MnAl2O4 (Fd-3m)

The starting structure is Materials Project mp-755882.

VASP relaxed the atoms and the lattice in PBE+U, with PBE PAW potentials (O, Al, Mn_pv), a 520 eV cutoff, Gaussian smearing of 0.05 eV, U = 3.9 eV on Mn d and 5×5×5 k-points along the computed cell's own vectors. r2SCAN was run once at that geometry, with no U, from the same starting spins. The spins are collinear and spin–orbit coupling is left out, so no moment has an orbital part. An atom's moment is the part within a sphere round it, so the atoms' moments needn't add up to the cell's. In a test, such moments on V to Ni lay typically 0.2 to 0.4 μB from measured ordered moments. In a test, a search of spin orders like the one below ended with antiparallel spins for three in four known antiferromagnets, and with parallel ones for seven in eight ferromagnets.

Computing times, on virtual CPUs of a shared Intel Xeon server
Method | k-points | Work | Runs | Total CPU time
PBE+U (VASP) | 5×5×5 | 1 cell of 14 atoms, relaxed | 7 | 44 min
r2SCAN (VASP) | 5×5×5 | 1 cell of 14 atoms, fixed geometry | 1 | 3.1 min
A total includes any relaxation, mostly from another method's geometry, and further runs for band edges, spin states, other properties or references, whose cells and meshes can differ.

The PBE+U formation energy is against the pure elements, each relaxed by the same method but with no U on Mn. It includes the fitted corrections of Wang et al. (2021) that the Materials Project uses: −0.687 eV for each O and −1.668 eV for each Mn. In a test on known compounds, such values lay typically 0.05 eV per atom from measured enthalpies, and over 0.18 in one case of ten. It doesn't show whether the crystal is stable against other compounds.

The crystal is cubic (Fd-3m). Its 14-atom cell in POSCAR format:
MnAl2O4
1.0
0 4.1498 4.1498
4.1498 0 4.1498
4.1498 4.1498 0
O Al Mn
8 4 2
Direct
0.3916 0.3916 0.3916
0.8584 0.4249 0.8584
0.8251 0.3916 0.3916
0.3916 0.3916 0.8251
0.8584 0.8584 0.8584
0.3916 0.8251 0.3916
0.8584 0.8584 0.4249
0.4249 0.8584 0.8584
0.625 0.625 0.125
0.125 0.625 0.625
0.625 0.625 0.625
0.625 0.125 0.625
0.25 0.25 0.25
0 0 0

Spin moments in μB, in the same order of atoms:
PBE+U: 0.02 −0.02 0.02 0.02 −0.02 0.02 −0.02 −0.02 0.00 0.00 0.00 0.00 4.57 −4.57
r2SCAN: 0.04 −0.04 0.04 0.04 −0.04 0.04 −0.04 −0.04 0.00 0.00 0.00 0.00 4.46 −4.46

Property | Method and value
Net spin moment of the 14-atom cell | PBE+U gives 0.00 μB, r2SCAN gives 0.00 μB
Formation energy | PBE+U gives −3.049 eV/atom
Volume | PBE+U gives 10.21 Å³ per atom

In PBE+U the state given has antiparallel spins that cancel, and a gap at the computed k-points. Its spins started with sizes of 5 μB on Mn. The crystal was first relaxed from a start with parallel spins, and two other patterns of signs were then tried at that geometry. The lower lay 22 meV per atom of Mn below the first state, so it was relaxed in its turn and is the one given. The first had parallel spins, with a net moment of 10.00 μB for this cell. An order that wasn't tried may lie lower. The relaxation kept the symmetry of the atoms and their starting spins. Any distortions of under 0.02 Å were then averaged out.

The measured lattice constant a is 8.20979 Å at 300 K (Nair et al., 2014), while PBE+U gives 8.300 Å. The measured magnetic order is antiferromagnetic (MacDougall et al., 2016; one of 2 reports). The measured formation enthalpy is −3.11 eV/atom at 298 K (quoted by Wang et al., 2021; it is an enthalpy at finite temperature), while PBE+U gives −3.049 eV/atom.